La2Sc4In3Ga3 (I4/mmm)

This crystal was modelled from LaSc2In3 (P4/mmm) by replacing 50% of the In by Ga in an ordered pattern.

The DFT code relaxed the cell in r2SCAN, with the DFT code's soft PAW datasets, plane waves to 500 eV, Gaussian smearing of 0.1 eV. A copy was also relaxed with the hybrid HSE06, PBEsol and the machine-learned potential PET-OMat-S.

Computing times, on virtual CPUs of a shared Intel Xeon server
Method | k-points | One run
r2SCAN | 6×6×6 | 2.2 min on 1 CPU
PBEsol | 6×6×6 | 89 s on 1 CPU
r2SCAN+SOC | 6×6×6 | 2.6 min on 4 CPUs
HSE06 | 6×6×6 | 90 s on 12 CPUs
PET-OMat-S | n/a | under 1 s on 1 CPU
One run is the wall time to compute the 12-atom cell from scratch, at fixed geometry with those k-points, plus any analysis of its bands, orbitals and charges, which differs between methods.

HSE06 tends to make a metal's bands too wide and its moments too large, so a GGA is often nearer to measurement. The density of states is a broadened average over interpolated bands, and can be 20% or more from the value at the Fermi level itself.

Tetragonal, I4/mmm (No. 139), with a = 5.048 Å, c = 21.816 Å
Sc 8g (0, 1/2, 0.0757)
Ga 2b (0, 0, 1/2), 4e (0, 0, 0.1492)
In 2a (0, 0, 0), 4e (0, 0, 0.3500)
La 4d (0, 1/2, 1/4)

Formation energy (eV/atom): r2SCAN gives −0.576, HSE06 gives −0.557, PBEsol gives −0.533, PET-OMat-S gives −0.488
Volume per atom (Å³): r2SCAN gives 23.16, HSE06 gives 23.26, PBEsol gives 22.35, PET-OMat-S gives 23.39
Bulk modulus (GPa): PBEsol gives 69
Density of states within 0.4 eV of E_F (states/eV per atom): r2SCAN gives 0.62, HSE06 gives 0.47, PBEsol gives 0.68
Shear modulus (GPa): PBEsol gives 30
Debye temperature from elasticity (K): PBEsol gives 257

It has no band gap in r2SCAN, and the states at the Fermi level are mainly Sc d and La d. It has none in HSE06 either.

At 0 K, r2SCAN finds no imaginary vibration at the zone centre, though PET-OMat-S finds almost no stiffness against one strain. Its r2SCAN energy of mixing from LaSc2In3 and LaSc2Ga3 in the P4/mmm structure is +30 meV/atom.